Relaxed structures from a DFT study of K on Al's site in AlAs (F-43m)

They can include metastable forms and reference structures, such as a clean host or a free molecule. Learned potentials proposed many of the starting structures, and made any amorphous part.

A periodic cell (Al26As27K, charge -2), relaxed in r2SCAN:
54
Lattice="-8.5181 0 8.5181 0 8.5181 8.5181 -8.5181 8.5181 0" pbc="T T T"
Al -0.038 2.85 2.869
As -4.31 4.257 4.21
As -7.126 7.1 4.198
As -10.012 9.894 4.206
Al -2.888 2.814 5.631
Al -8.556 8.502 5.634
Al -5.703 5.696 5.65
Al -0.015 5.68 5.676
As -12.83 9.894 7.026
As -9.99 12.77 7.048
As -7.102 4.25 7.061
As -9.967 7.07 7.069
As -4.257 7.103 7.071
As -7.133 9.919 7.069
Al -5.645 2.853 8.483
Al -8.539 5.638 8.499
Al -2.838 5.684 8.507
Al -11.402 8.502 8.481
Al -5.698 8.489 8.495
Al -8.563 11.357 8.474
K -16.34 8.512 9.201
As -9.978 4.249 9.933
As -12.839 7.098 9.909
As -7.115 7.056 9.923
As -9.967 9.918 9.904
As -4.289 9.934 9.902
As -12.727 12.778 9.863
As -7.15 12.803 9.886
As -10.087 15.531 9.979
As -14.98 10.592 10.575
Al -11.388 5.694 11.333
Al -2.91 8.429 11.308
Al -8.543 8.489 11.34
Al -5.741 11.347 11.297
Al -14.222 14.086 11.334
Al -8.638 14.181 11.323
Al -11.367 11.355 11.357
Al -14.054 8.572 11.5
As -7.135 9.933 12.749
As -12.819 15.566 12.734
As -9.968 7.102 12.779
As -9.92 12.728 12.801
As -15.695 12.774 12.823
As -12.635 9.929 12.919
Al -5.727 8.428 14.125
Al -14.2 11.354 14.185
Al -11.392 14.148 14.162
Al -11.21 8.571 14.345
Al -8.583 11.277 14.254
As -15.572 15.522 15.457
As -12.754 12.726 15.632
As -9.782 9.865 15.774
Al -14.232 14.177 16.913
Al -11.303 11.276 16.971

A periodic cell (Al26As27K), relaxed in r2SCAN:
54
Lattice="-8.5181 0 8.5181 0 8.5181 8.5181 -8.5181 8.5181 0" pbc="T T T"
Al -5.731 3.03 2.794
Al -2.942 0.346 2.922
Al -8.616 5.662 3.04
As -4.269 4.373 4.25
As -7.136 7.159 4.274
As -9.928 10.082 4.333
Al -5.537 0.246 5.529
Al -2.807 3.038 5.716
Al -11.305 5.591 5.721
Al -5.719 5.729 5.695
Al -8.55 8.558 5.697
As -7.105 4.248 7.088
As -9.94 7.102 7.091
As -4.298 7.158 7.113
As -12.703 10.047 7.08
As -7.138 10.003 7.111
As -9.9 13.007 7.151
Al -14.031 5.688 8.424
Al -5.803 2.728 8.532
Al -8.527 5.653 8.505
Al -11.338 8.553 8.486
Al -5.724 8.558 8.524
Al -8.531 11.461 8.513
Al -3.054 5.675 8.604
K -8.559 15.817 8.559
As -15.76 9.789 9.805
As -9.948 4.259 9.928
As -7.112 7.101 9.918
As -12.764 7.16 9.906
As -9.922 9.992 9.903
As -4.357 10.075 9.907
As -12.878 12.634 9.916
As -7.163 12.997 9.887
As -10.586 15.364 10.579
Al -8.479 2.766 11.238
Al -5.738 5.595 11.286
Al -11.34 5.736 11.321
Al -14.263 8.594 11.292
Al -8.504 8.552 11.318
Al -11.386 11.32 11.371
As -9.925 7.16 12.744
As -7.091 10.037 12.688
As -15.631 12.675 12.693
As -12.714 15.462 12.696
As -12.79 9.893 12.773
As -9.932 12.629 12.868
Al -8.435 5.699 14.017
Al -11.312 8.592 14.245
Al -14.187 11.335 14.167
Al -8.543 11.237 14.306
As -15.06 15.412 15.051
As -12.709 12.667 15.612
As -9.822 9.783 15.743
Al -11.255 11.276 16.982

A periodic cell (Al26As27K, charge +2), relaxed in r2SCAN:
54
Lattice="-8.5181 0 8.5181 0 8.5181 8.5181 -8.5181 8.5181 0" pbc="T T T"
Al -5.484 5.562 0.077
Al -2.749 2.939 0.243
Al -8.011 5.604 2.833
Al -5.492 2.728 2.971
Al -11.289 8.412 3.042
As -4.138 4.248 4.335
As -6.941 7.113 4.331
As -9.855 9.916 4.307
Al -8.516 3.201 5.467
Al -11.425 5.843 5.648
Al -5.751 11.305 5.569
Al -5.523 5.693 5.748
Al -8.461 8.489 5.706
Al -11.28 11.317 5.747
Al -8.452 14.153 5.711
Al -14.243 8.539 5.805
As -7.106 4.363 7.066
As -9.94 7.124 7.094
As -7.034 9.912 7.117
As -12.774 9.955 7.14
As -4.117 7.155 7.179
As -9.867 12.758 7.16
K -0.923 8.191 8.065
Al -5.876 2.72 8.475
Al -8.501 5.757 8.526
Al -11.351 8.524 8.529
Al -8.464 11.306 8.538
Al -5.612 8.531 8.56
Al -11.424 13.989 8.576
As -15.866 9.791 9.734
As -13.024 12.727 9.848
As -6.854 12.567 9.932
As -9.838 4.365 10.043
As -12.692 7.062 9.972
As -7.108 7.188 9.956
As -4.074 9.826 10.004
As -9.94 9.96 9.952
As -10.118 14.919 10.572
Al -14.34 8.516 11.128
Al -11.528 11.341 11.184
Al -5.755 5.695 11.348
Al -16.975 11.261 11.301
Al -8.516 8.587 11.401
Al -11.274 5.739 11.482
As -10.227 13.082 12.415
As -12.964 9.931 12.551
As -15.66 12.76 12.727
As -12.935 15.682 12.801
As -9.874 7.202 12.908
As -7.136 10 12.874
Al -11.543 8.648 14.015
As -10.539 10.745 15.049
As -12.588 12.583 15.416
As -15.349 15.33 15.621

A periodic cell (Al26As27K, charge -1, atomic moments summing to 0.5 μB), relaxed in r2SCAN:
54
Lattice="-8.5181 0 8.5181 0 8.5181 8.5181 -8.5181 8.5181 0" pbc="T T T"
Al -5.702 2.949 2.809
Al -2.894 0.167 2.877
Al -8.578 5.625 2.985
As -4.265 4.342 4.245
As -7.126 7.141 4.253
As -9.932 10.036 4.273
Al -5.619 0.154 5.605
Al -2.825 2.955 5.685
Al -11.36 5.686 5.673
Al -5.71 5.722 5.685
Al -8.541 8.561 5.671
As -7.112 4.271 7.092
As -9.943 7.131 7.086
As -4.279 7.14 7.103
As -12.754 10.033 7.091
As -7.115 9.99 7.093
As -9.917 12.916 7.111
Al -14.069 5.662 8.446
Al -8.524 5.692 8.506
Al -11.358 8.564 8.488
Al -5.693 8.561 8.519
Al -8.525 11.425 8.506
Al -5.789 2.773 8.553
Al -3.001 5.633 8.558
K -8.562 15.955 8.577
As -15.734 9.841 9.827
As -9.94 4.278 9.921
As -12.775 7.149 9.908
As -7.103 7.13 9.925
As -9.935 9.989 9.917
As -4.293 10.032 9.913
As -12.882 12.689 9.935
As -7.127 12.91 9.9
As -10.488 15.232 10.473
Al -8.472 2.795 11.253
Al -11.344 5.731 11.322
Al -5.687 5.69 11.345
Al -14.256 8.601 11.295
Al -8.506 8.563 11.339
Al -11.387 11.356 11.372
As -7.108 10.028 12.739
As -15.616 12.716 12.688
As -9.929 7.149 12.752
As -12.787 9.909 12.77
As -12.775 15.657 12.762
As -9.95 12.684 12.871
Al -8.466 5.668 14.052
Al -11.314 8.597 14.239
Al -14.182 11.365 14.163
Al -8.57 11.282 14.297
As -15.168 15.339 15.149
As -12.703 12.709 15.6
As -9.842 9.825 15.723
Al -11.266 11.304 16.973

A periodic cell (Al26As27K, charge +1, atomic moments summing to 0.5 μB), relaxed in r2SCAN:
54
Lattice="-8.5181 0 8.5181 0 8.5181 8.5181 -8.5181 8.5181 0" pbc="T T T"
Al -5.732 3.022 2.805
Al -2.948 0.345 2.922
Al -8.611 5.637 3.049
As -4.271 4.371 4.252
As -7.144 7.158 4.267
As -9.938 10.076 4.339
Al -5.497 0.186 5.479
Al -5.669 11.31 5.648
Al -2.821 3.03 5.717
Al -11.283 5.569 5.725
Al -5.703 5.747 5.685
Al -8.55 8.556 5.696
Al -8.495 2.733 5.778
As -7.099 4.28 7.072
As -9.943 7.1 7.084
As -4.287 7.162 7.123
As -12.713 10.011 7.056
As -7.137 9.994 7.109
As -9.905 12.982 7.164
Al -14.033 5.655 8.448
Al -11.26 2.787 8.507
Al -5.786 2.75 8.464
Al -8.523 5.671 8.501
Al -11.341 8.545 8.481
Al -5.722 8.558 8.524
Al -8.534 11.436 8.517
Al -3.059 5.652 8.596
K -8.552 15.817 8.569
As -15.751 9.879 9.818
As -9.96 4.302 9.933
As -7.106 7.101 9.918
As -12.775 7.157 9.899
As -9.925 9.972 9.904
As -4.36 10.075 9.911
As -12.876 12.608 9.918
As -7.175 12.975 9.891
As -10.597 15.338 10.591
Al -8.541 2.803 11.252
Al -5.746 5.576 11.261
Al -11.357 5.752 11.34
Al -8.5 8.546 11.318
Al -14.271 8.567 11.289
Al -11.387 11.289 11.37
As -7.074 10.007 12.695
As -15.618 12.669 12.697
As -12.676 15.407 12.656
As -9.919 7.163 12.754
As -12.79 9.871 12.778
As -9.935 12.6 12.864
Al -8.467 5.67 14.022
Al -11.294 8.574 14.266
As -15.05 15.346 15.038
As -12.71 12.657 15.599
As -9.808 9.847 15.761

A periodic cell (Al26As27K, charge +1, atomic moments summing to 0.5 μB), relaxed in r2SCAN:
54
Lattice="-8.5181 0 8.5181 0 8.5181 8.5181 -8.5181 8.5181 0" pbc="T T T"
K -8.385 8.331 1.075
As -7.174 7.131 4.047
As -9.911 9.851 3.984
As -4.291 4.248 4.102
Al -2.837 2.77 5.419
Al -5.742 5.688 5.464
Al -8.555 8.508 5.556
Al -0.077 5.72 5.65
Al -5.682 11.364 5.701
As -4.373 7.087 6.945
As -9.988 12.669 6.926
As -7.105 4.329 6.98
As -9.945 7.128 7.035
As -7.16 9.911 7.014
As -12.725 9.955 6.961
Al -2.997 5.543 8.161
Al -5.561 2.975 8.25
Al -8.523 5.703 8.449
Al -5.746 8.485 8.436
Al -8.578 11.322 8.439
Al -11.363 8.542 8.456
Al -5.709 14.197 8.494
As -9.937 4.278 9.849
As -4.312 9.896 9.83
As -12.79 7.139 9.871
As -7.128 7.098 9.901
As -9.971 9.945 9.906
As -7.173 12.754 9.851
As -12.743 12.818 10.121
As -14.987 10.548 10.217
As -10.601 14.925 10.162
Al -5.726 11.33 11.246
Al -8.461 2.987 11.302
Al -11.366 5.691 11.261
Al -3.042 8.41 11.295
Al -8.548 8.513 11.319
Al -5.767 5.742 11.414
Al -14.02 8.602 11.396
Al -8.627 13.981 11.385
Al -11.309 11.292 11.451
As -9.982 7.107 12.718
As -7.138 9.957 12.713
As -15.635 12.823 12.849
As -12.691 9.932 12.919
As -9.946 12.678 12.925
As -12.861 15.609 12.868
Al -5.763 8.573 14.178
Al -11.393 14.173 14.231
Al -11.247 8.531 14.283
Al -8.54 11.23 14.284
As -15.606 15.569 15.517
As -12.778 12.751 15.651
As -9.797 9.791 15.755
Al -11.302 11.273 16.973

A periodic cell (Al26As27K, charge -2), relaxed in r2SCAN:
54
Lattice="-8.5181 0 8.5181 0 8.5181 8.5181 -8.5181 8.5181 0" pbc="T T T"
Al -0.046 2.872 2.843
As -4.313 4.276 4.199
As -7.127 7.123 4.186
As -10.015 9.92 4.192
Al -2.892 2.835 5.622
Al -5.702 5.721 5.636
Al -8.56 8.527 5.618
As -7.109 4.278 7.042
As -9.975 7.095 7.049
As -12.841 9.917 7.014
As -9.996 12.795 7.037
As -4.26 7.131 7.058
As -7.138 9.944 7.052
Al -5.641 2.895 8.469
Al -8.546 5.667 8.478
Al -2.829 5.725 8.497
Al -11.408 8.524 8.465
Al -5.706 8.515 8.479
Al -8.568 11.379 8.459
K -16.338 8.603 9.106
As -9.985 4.274 9.91
As -12.848 7.117 9.886
As -7.123 7.081 9.907
As -9.976 9.943 9.889
As -4.291 9.953 9.887
As -12.726 12.821 9.851
As -7.153 12.821 9.872
As -10.053 15.584 9.947
As -14.974 10.624 10.563
Al -11.4 5.713 11.312
Al -8.551 8.514 11.323
Al -2.902 8.452 11.288
Al -11.375 11.383 11.339
Al -5.74 11.368 11.281
Al -14.23 14.116 11.32
Al -8.631 14.216 11.3
Al -14.069 8.588 11.472
As -7.137 9.955 12.73
As -12.819 15.593 12.71
As -9.977 7.121 12.755
As -15.71 12.798 12.798
As -9.922 12.761 12.773
As -12.649 9.951 12.892
Al -5.731 8.449 14.106
Al -11.396 14.174 14.138
Al -8.548 5.699 14.172
Al -8.587 11.31 14.224
Al -14.212 11.377 14.157
Al -11.226 8.591 14.312
As -15.567 15.523 15.427
As -12.76 12.746 15.603
As -9.808 9.905 15.729
Al -14.236 14.19 16.897
Al -11.317 11.304 16.951

A periodic cell (Al26As27K, charge -2), relaxed in r2SCAN:
54
Lattice="-8.5181 0 8.5181 0 8.5181 8.5181 -8.5181 8.5181 0" pbc="T T T"
Al -2.848 2.837 0.046
Al -5.657 5.656 0.038
Al -8.511 5.697 2.818
Al -5.631 2.797 2.895
Al -2.793 5.666 2.882
Al -11.291 8.413 2.887
As -4.203 4.234 4.313
As -7.064 7.084 4.261
As -9.896 9.91 4.287
Al -8.479 2.863 5.637
Al -5.646 5.672 5.707
Al -14.117 8.405 5.738
Al -8.483 8.475 5.702
Al -11.292 11.32 5.74
Al -5.633 11.332 5.704
As -7.049 4.23 7.116
As -9.906 7.045 7.127
As -4.196 7.072 7.128
As -12.737 9.909 7.143
As -7.056 9.9 7.138
As -9.884 12.771 7.153
Al -8.482 5.625 8.552
Al -11.325 8.471 8.558
Al -5.62 8.483 8.562
Al -14.206 11.283 8.596
Al -8.466 11.334 8.568
Al -11.302 14.175 8.627
As -15.675 9.901 9.866
As -12.761 12.725 9.938
As -9.906 4.224 9.991
As -12.757 7.077 9.986
As -7.052 7.054 9.979
As -9.891 9.899 9.983
As -4.202 9.887 10.013
As -7.05 12.753 9.997
As -9.948 15.558 10.024
Al -14.29 8.545 11.26
Al -16.945 11.273 11.341
Al -8.469 8.478 11.416
Al -11.336 11.334 11.391
Al -14.141 14.134 11.403
As -12.868 9.898 12.68
As -9.861 12.793 12.729
As -7.022 9.877 12.844
As -15.598 12.711 12.78
As -12.714 15.564 12.816
As -9.887 7.064 12.851
Al -11.448 8.529 14.098
Al -16.908 14.146 14.247
Al -11.325 14.092 14.233
As -10.562 10.577 14.98
As -15.434 15.468 15.57
As -12.795 12.766 15.71
K -8.997 8.661 16.4

A periodic cell (Al63As64K, charge -2), relaxed in r2SCAN:
128
Lattice="-11.3574 0 11.3574 0 11.3574 11.3574 -11.3574 11.3574 0" pbc="T T T"
Al -5.654 5.656 0.012
Al -11.342 14.261 2.917
As -9.945 9.922 4.239
As -12.786 12.756 4.243
As -4.252 4.252 4.264
As -7.096 7.094 4.261
Al -11.345 5.657 5.702
Al -5.674 5.673 5.683
Al -8.521 8.522 5.673
Al -2.826 8.517 5.689
Al -17.022 11.343 5.692
Al -5.61 11.346 5.747
Al -11.351 11.35 5.665
Al -14.182 14.181 5.677
Al -11.349 17.07 5.734
As -7.093 4.252 7.105
As -9.922 7.094 7.107
As -4.254 7.091 7.103
As -12.766 9.93 7.103
As -7.088 9.924 7.105
As -15.607 12.775 7.108
As -9.933 12.767 7.099
As -12.777 15.613 7.104
Al -14.183 5.651 8.531
Al -8.516 5.666 8.534
Al -11.349 8.507 8.527
Al -5.668 8.517 8.531
Al -14.189 11.347 8.525
Al -8.505 11.351 8.52
Al -17.038 14.181 8.532
Al -11.348 14.194 8.519
Al -14.186 17.029 8.528
As -9.936 4.237 9.934
As -7.082 7.09 9.94
As -15.611 9.93 9.948
As -9.924 9.929 9.949
As -4.241 9.922 9.945
As -18.471 12.756 9.929
As -12.768 12.772 9.946
As -7.082 12.764 9.948
As -15.61 15.613 9.937
As -9.928 15.611 9.945
As -12.775 18.452 9.939
As -12.764 7.083 9.951
Al -11.343 5.65 11.372
Al -14.187 8.507 11.366
Al -8.501 8.499 11.37
Al -11.346 11.35 11.368
Al -5.651 11.34 11.369
Al -17.049 11.35 11.363
Al -14.195 14.194 11.367
Al -8.504 14.188 11.362
Al -19.797 14.262 11.373
Al -11.353 17.042 11.362
Al -16.979 17.07 11.365
Al -14.194 19.857 11.396
K -22.277 11.577 11.79
As -12.781 4.237 12.778
As -15.608 7.094 12.792
As -9.923 7.079 12.791
As -18.475 9.922 12.769
As -12.765 9.929 12.791
As -7.083 9.922 12.791
As -15.615 12.767 12.781
As -9.922 12.767 12.792
As -4.238 12.763 12.787
As -12.769 15.611 12.787
As -7.089 15.607 12.79
As -18.362 15.682 12.759
As -15.604 18.444 12.793
As -9.935 18.461 12.779
As -12.905 21.159 12.887
As -20.689 13.371 13.384
Al -14.181 5.666 14.198
Al -17.041 8.522 14.193
Al -11.344 8.499 14.213
Al -8.5 11.341 14.214
Al -14.194 11.351 14.21
Al -17.04 14.189 14.208
Al -11.353 14.187 14.211
Al -5.662 14.176 14.195
Al -19.862 16.995 14.21
Al -14.19 17.028 14.218
Al -8.523 17.036 14.192
Al -11.421 19.845 14.201
Al -17.019 19.853 14.217
Al -14.21 22.637 14.204
Al -19.778 11.37 14.294
As -12.775 7.09 15.632
As -15.609 9.924 15.627
As -9.923 9.922 15.632
As -12.766 12.763 15.633
As -7.084 12.771 15.631
As -15.603 15.596 15.63
As -9.924 15.607 15.625
As -18.446 18.432 15.626
As -18.35 12.751 15.721
As -21.314 15.681 15.708
As -12.76 18.409 15.663
As -15.633 21.282 15.658
Al -19.864 14.189 17.03
Al -14.188 19.854 17.043
Al -11.345 11.34 17.064
Al -14.184 14.186 17.063
Al -8.519 14.176 17.053
Al -17.02 17.019 17.052
Al -19.855 19.854 17.053
As -18.413 21.282 18.439
As -12.77 9.922 18.473
As -15.58 12.762 18.492
As -9.928 12.764 18.477
As -18.442 15.596 18.468
As -12.753 15.614 18.46
As -21.278 18.443 18.468
As -15.597 18.439 18.474
Al -14.156 11.379 19.916
Al -17.01 14.186 19.887
Al -11.407 14.158 19.896
Al -19.853 17.027 19.882
Al -22.676 19.856 19.877
Al -17.028 19.854 19.884
Al -19.867 22.637 19.861
As -21.182 21.156 21.164
As -12.808 12.799 21.264
As -15.612 15.614 21.318
As -18.408 18.408 21.311
Al -14.176 14.158 22.665
Al -19.869 19.844 22.651

A periodic cell (Al63As64K), relaxed in r2SCAN:
128
Lattice="-11.3574 0 11.3574 0 11.3574 11.3574 -11.3574 11.3574 0" pbc="T T T"
Al -5.694 2.896 2.84
Al -8.531 5.751 2.827
Al -2.942 0.179 2.943
Al -11.395 8.475 2.996
As -4.258 4.297 4.26
As -7.098 7.141 4.256
As -9.935 9.98 4.261
As -12.758 12.85 4.288
Al -5.67 0.061 5.672
Al -8.507 2.884 5.658
Al -2.838 2.894 5.696
Al -11.341 5.63 5.736
Al -5.675 5.717 5.677
Al -14.187 8.507 5.712
Al -8.527 8.543 5.683
Al -11.366 11.378 5.685
As -7.089 4.292 7.091
As -9.933 7.107 7.102
As -4.254 7.141 7.099
As -12.773 9.95 7.103
As -7.103 9.954 7.104
As -15.603 12.807 7.098
As -9.941 12.8 7.101
As -12.779 15.662 7.123
Al -8.402 0.16 8.404
Al -5.655 2.885 8.509
Al -14.185 5.667 8.525
Al -8.527 5.679 8.529
Al -2.824 5.751 8.534
Al -17.004 8.514 8.524
Al -11.354 8.521 8.523
Al -5.681 8.543 8.528
Al -14.193 11.373 8.515
Al -8.519 11.379 8.52
Al -11.358 14.22 8.521
As -9.935 4.249 9.937
As -12.772 7.102 9.938
As -7.1 7.106 9.935
As -15.606 9.953 9.935
As -9.934 9.951 9.936
As -4.261 9.98 9.936
As -18.423 12.843 9.948
As -12.773 12.793 9.936
As -7.1 12.801 9.942
As -9.943 15.649 9.945
As -15.589 15.653 9.93
As -12.751 18.564 9.968
Al -5.733 5.629 11.344
Al -19.733 8.491 11.325
Al -17.028 11.376 11.345
Al -16.981 5.644 11.367
Al -11.352 5.668 11.354
Al -14.187 8.524 11.354
Al -8.521 8.521 11.356
Al -2.993 8.477 11.397
Al -11.354 11.368 11.356
Al -5.684 11.378 11.367
Al -19.937 14.162 11.412
Al -14.192 14.213 11.355
Al -8.519 14.22 11.36
Al -11.36 17.077 11.361
K -11.376 21.713 11.379
As -21.355 12.724 12.717
As -12.771 4.255 12.773
As -15.608 7.113 12.777
As -9.935 7.102 12.774
As -7.101 9.949 12.775
As -18.452 9.983 12.782
As -12.773 9.952 12.775
As -15.612 12.796 12.772
As -9.934 12.792 12.775
As -4.288 12.85 12.759
As -18.479 15.592 12.776
As -12.772 15.642 12.774
As -7.122 15.663 12.78
As -15.701 18.368 12.798
As -9.966 18.562 12.753
As -13.299 20.972 13.303
Al -22.652 14.172 14.131
Al -14.179 5.686 14.181
Al -8.522 5.668 14.188
Al -17.029 8.547 14.185
Al -11.352 8.524 14.189
Al -5.709 8.507 14.189
Al -14.191 11.376 14.193
Al -8.512 11.373 14.194
Al -19.913 11.455 14.159
Al -17.052 14.191 14.202
Al -11.352 14.214 14.194
Al -14.214 17.01 14.217
As -12.775 7.113 15.61
As -15.609 9.957 15.611
As -9.933 9.952 15.608
As -18.449 12.767 15.627
As -12.77 12.796 15.614
As -7.096 12.807 15.604
As -21.294 15.602 15.594
As -15.625 15.596 15.628
As -9.928 15.653 15.593
As -18.46 18.443 15.613
As -15.647 21.266 15.649
As -12.796 18.368 15.705
Al -11.365 5.644 16.983
Al -14.184 8.546 17.031
Al -8.521 8.513 17.007
Al -17.035 11.363 17.037
Al -11.342 11.376 17.029
Al -19.87 14.199 17.02
Al -17.035 17.031 17.037
Al -14.198 14.191 17.055
As -9.946 12.842 18.424
As -21.276 18.385 18.379
As -18.406 21.274 18.408
As -12.78 9.983 18.453
As -15.625 12.767 18.451
As -18.448 15.605 18.45
As -12.773 15.592 18.481
As -15.61 18.443 18.463
Al -11.322 8.491 19.734
Al -14.157 11.454 19.915
Al -17.018 14.199 19.873
Al -11.41 14.161 19.94
Al -19.86 17.022 19.861
As -20.804 21.004 20.806
As -15.592 15.601 21.297
As -18.378 18.385 21.277
As -12.714 12.723 21.357
Al -14.129 14.171 22.654

A periodic cell (Al63As64K, charge +2), relaxed in r2SCAN:
128
Lattice="-11.3574 0 11.3574 0 11.3574 11.3574 -11.3574 11.3574 0" pbc="T T T"
Al -2.816 2.914 0.278
Al -8.355 5.62 2.804
Al -10.897 8.497 2.819
Al -5.615 2.786 2.906
Al -14.214 11.263 3.072
As -7.024 7.092 4.24
As -4.218 4.257 4.282
As -9.791 10 4.308
As -12.732 12.778 4.273
Al -11.258 5.841 5.473
Al -5.777 0.053 5.737
Al -8.561 2.888 5.702
Al -5.64 5.681 5.696
Al -8.398 8.529 5.685
Al -14.288 8.604 5.695
Al -11.33 11.355 5.686
Al -14.173 14.185 5.703
Al -11.359 17.022 5.671
As -9.927 7.163 7.028
As -7.101 4.285 7.09
As -4.221 7.113 7.113
As -12.787 9.955 7.073
As -7.012 9.956 7.106
As -15.634 12.79 7.097
As -9.904 12.774 7.089
As -12.758 15.61 7.11
Al -11.39 3.119 8.337
Al -14.137 5.766 8.408
Al -5.701 2.845 8.516
Al -8.535 5.709 8.475
Al -5.618 8.527 8.542
Al -17.038 8.551 8.489
Al -11.353 8.55 8.481
Al -8.487 11.347 8.494
Al -14.206 11.374 8.505
Al -11.332 14.185 8.508
Al -14.181 17.028 8.523
Al -8.556 0.002 8.559
As -9.952 4.301 9.91
As -12.765 7.127 9.899
As -7.132 7.141 9.893
As -15.618 9.949 9.914
As -9.937 9.959 9.904
As -18.485 12.799 9.931
As -12.777 12.789 9.914
As -7.052 12.76 9.918
As -15.635 15.626 9.917
As -9.901 15.6 9.924
As -12.741 18.457 9.939
As -4.164 9.958 10.002
K -0.936 11.113 11.162
Al -5.812 5.61 11.277
Al -11.352 5.721 11.331
Al -19.742 8.477 11.3
Al -14.18 8.545 11.321
Al -8.542 8.54 11.34
Al -17.045 11.371 11.321
Al -11.358 11.372 11.328
Al -14.212 14.2 11.321
Al -8.481 14.174 11.33
Al -11.332 17.008 11.33
Al -8.629 2.768 11.366
Al -16.936 5.634 11.371
Al -5.663 11.344 11.37
Al -14.28 19.655 11.41
As -21.43 12.68 12.658
As -15.626 12.791 12.741
As -9.934 12.794 12.745
As -6.966 15.517 12.738
As -18.553 15.589 12.726
As -12.788 15.63 12.738
As -9.766 18.342 12.698
As -15.822 18.37 12.738
As -15.546 7.08 12.751
As -9.954 7.132 12.771
As -18.422 9.934 12.756
As -12.768 9.955 12.75
As -7.131 9.968 12.768
As -12.696 4.337 12.871
As -4.179 12.661 12.853
As -13.043 20.589 13.448
Al -19.904 11.435 14.063
Al -17.084 14.205 14.121
Al -11.361 14.213 14.147
Al -14.308 17.002 14.07
Al -8.559 5.67 14.171
Al -16.994 8.513 14.153
Al -5.77 8.514 14.194
Al -11.365 8.55 14.197
Al -14.197 11.376 14.151
Al -8.547 11.384 14.199
Al -22.617 14.137 14.167
Al -14.163 5.721 14.264
As -12.994 18.688 15.348
As -18.488 12.785 15.532
As -15.676 15.636 15.547
As -9.906 15.651 15.522
As -15.578 9.925 15.572
As -9.959 9.973 15.627
As -12.775 12.799 15.57
As -7.156 12.815 15.636
As -21.306 15.615 15.612
As -18.521 18.456 15.606
As -12.757 7.152 15.663
As -15.791 21.304 15.692
Al -17.081 11.335 16.891
Al -14.217 14.24 16.913
Al -8.553 8.532 17.037
Al -11.376 11.408 17.035
Al -19.873 14.187 16.99
Al -17.069 17.05 16.988
Al -14.177 8.57 17.076
As -12.794 15.838 18.166
As -15.707 12.8 18.257
As -18.463 15.618 18.411
As -21.302 18.432 18.433
As -15.654 18.472 18.413
As -12.756 10.012 18.52
As -10 12.825 18.498
As -18.512 21.312 18.467
Al -14.351 11.451 19.741
Al -17.067 14.147 19.768
Al -19.869 17.021 19.845
Al -22.645 19.881 19.882
As -13.358 13.483 20.858
As -15.417 15.452 21.103
As -18.33 18.348 21.238
As -21.17 21.179 21.282

A periodic cell (Al63As64K, charge -1, atomic moments summing to 0.5 μB), relaxed in r2SCAN:
128
Lattice="-11.3574 0 11.3574 0 11.3574 11.3574 -11.3574 11.3574 0" pbc="T T T"
Al -5.63 5.625 0.003
Al -5.687 2.852 2.837
Al -8.532 5.71 2.826
Al -2.922 0.075 2.922
Al -11.393 8.438 2.963
As -4.26 4.268 4.259
As -7.102 7.109 4.256
As -9.944 9.946 4.252
As -12.767 12.806 4.27
Al -0.002 5.627 5.631
Al -5.68 0.011 5.682
Al -8.519 2.851 5.671
Al -2.837 2.853 5.687
Al -5.679 5.687 5.678
Al -8.533 8.521 5.678
Al -5.679 11.338 5.681
Al -11.37 11.351 5.675
Al -8.516 14.173 5.665
As -7.097 4.267 7.097
As -9.936 7.088 7.105
As -4.257 7.109 7.101
As -12.78 9.93 7.103
As -7.108 9.928 7.106
As -15.615 12.787 7.099
As -9.944 12.77 7.098
As -12.78 15.628 7.112
Al -8.437 0.069 8.438
Al -5.67 2.852 8.52
Al -8.533 5.66 8.533
Al -2.826 5.711 8.531
Al -11.361 8.503 8.522
Al -5.679 8.52 8.531
Al -14.2 11.355 8.515
Al -8.524 11.353 8.524
Al -11.357 14.195 8.517
Al -5.664 14.173 8.517
Al -8.509 17.008 8.51
As -9.941 4.23 9.942
As -12.775 7.082 9.941
As -7.105 7.087 9.936
As -15.613 9.931 9.935
As -9.942 9.928 9.943
As -4.254 9.945 9.942
As -18.443 12.805 9.945
As -12.778 12.776 9.937
As -7.099 12.769 9.944
As -15.603 15.627 9.934
As -9.946 15.619 9.946
As -12.761 18.512 9.954
Al -19.767 8.457 11.316
Al -17.041 11.352 11.346
Al -11.357 5.647 11.358
Al -2.961 8.441 11.392
Al -14.193 8.505 11.354
Al -8.521 8.503 11.362
Al -5.676 11.35 11.37
Al -11.357 11.355 11.358
Al -19.928 14.145 11.408
Al -14.198 14.194 11.359
Al -8.518 14.195 11.357
Al -17.089 16.975 11.355
Al -11.359 17.055 11.359
K -11.383 21.854 11.404
As -21.325 12.744 12.75
As -12.775 4.232 12.775
As -15.611 7.091 12.779
As -9.939 7.083 12.776
As -18.464 9.947 12.773
As -12.773 9.93 12.773
As -7.102 9.929 12.782
As -15.617 12.77 12.773
As -9.937 12.776 12.779
As -4.271 12.804 12.768
As -18.481 15.575 12.776
As -12.77 15.618 12.771
As -7.112 15.627 12.78
As -15.699 18.355 12.79
As -9.954 18.511 12.761
As -13.265 20.896 13.265
Al -22.661 14.151 14.145
Al -14.182 5.663 14.182
Al -17.039 8.523 14.183
Al -11.353 8.505 14.194
Al -19.911 11.421 14.161
Al -14.192 11.354 14.193
Al -8.514 11.355 14.201
Al -17.053 14.171 14.202
Al -11.358 14.194 14.199
Al -19.879 17.01 14.194
Al -14.209 17.001 14.21
Al -17.049 19.855 14.204
As -12.779 7.091 15.611
As -15.61 9.929 15.61
As -9.935 9.931 15.614
As -18.449 12.742 15.627
As -12.772 12.769 15.618
As -7.099 12.786 15.615
As -21.298 15.581 15.597
As -15.621 15.579 15.624
As -9.934 15.626 15.604
As -18.459 18.43 15.618
As -12.79 18.354 15.702
As -15.658 21.283 15.659
Al -14.184 8.523 17.038
Al -11.346 11.351 17.041
Al -17.037 17.008 17.039
Al -19.873 19.857 17.028
Al -14.2 14.169 17.055
Al -11.354 16.973 17.092
Al -14.203 19.855 17.051
As -9.944 12.803 18.444
As -21.288 18.367 18.384
As -18.416 21.284 18.417
As -12.774 9.946 18.463
As -15.625 12.741 18.452
As -18.454 15.582 18.456
As -12.773 15.571 18.484
As -15.615 18.428 18.461
Al -11.317 8.459 19.769
Al -14.16 11.419 19.913
Al -11.407 14.139 19.933
Al -14.192 17.006 19.882
Al -17.026 19.857 19.873
As -20.86 20.956 20.86
As -12.745 12.734 21.33
As -15.595 15.577 21.301
As -18.381 18.365 21.288
Al -14.142 14.145 22.662
